Relaxed structures: NbPtSe2Te2

In NbPtSe2Te2, every Nb atom was replaced by Mo or Re. Each began in the structure of NbPtSe2Te2, and the atoms and the lattice relaxed within its symmetry.

NbPtSe2Te2 (P-3m1), relaxed in LDA (GPAW):
{"group": "P-3m1", "cell": {"a": 3.676, "c": 11.317}, "sites": [["Nb", "1a", 0, 0, 0], ["Pt", "1b", 0, 0, 0.5], ["Se", "2d", "1/3", "2/3", 0.6144], ["Te", "2d", "1/3", "2/3", 0.1572]]}

MoPtSe2Te2 (P-3m1), unstable to distortion according to a learned potential, relaxed in rVV10 (our DFT code):
{"group": "P-3m1", "cell": {"a": 3.729, "c": 12.227}, "sites": [["Mo", "1a", 0, 0, 0], ["Pt", "1b", 0, 0, 0.5], ["Se", "2d", "1/3", "2/3", 0.6122], ["Te", "2d", "1/3", "2/3", 0.1458]]}

MoPtSe2Te2 (P-3m1), unstable to distortion according to a learned potential, relaxed in LDA (GPAW) (doubtful: it relaxed to a cell whose proportions differ from the given one's by over 8%):
{"group": "P-3m1", "cell": {"a": 3.641, "c": 11.231}, "sites": [["Mo", "1a", 0, 0, 0], ["Pt", "1b", 0, 0, 0.5], ["Se", "2d", "1/3", "2/3", 0.6175], ["Te", "2d", "1/3", "2/3", 0.1529]]}

RePtSe2Te2 (P-3m1), spin-polarized, unstable to distortion according to a learned potential, relaxed in rVV10 (our DFT code):
{"group": "P-3m1", "cell": {"a": 3.829, "c": 11.439}, "sites": [["Pt", "1b", 0, 0, 0.5], ["Re", "1a", 0, 0, 0], ["Se", "2d", "1/3", "2/3", 0.6152], ["Te", "2d", "1/3", "2/3", 0.1425]]}

RePtSe2Te2 (P-3m1), spin-polarized, unstable to distortion according to a learned potential, relaxed in LDA (GPAW) (doubtful):
{"group": "P-3m1", "cell": {"a": 3.725, "c": 10.662}, "sites": [["Pt", "1b", 0, 0, 0.5], ["Re", "1a", 0, 0, 0], ["Se", "2d", "1/3", "2/3", 0.6193], ["Te", "2d", "1/3", "2/3", 0.1469]]}
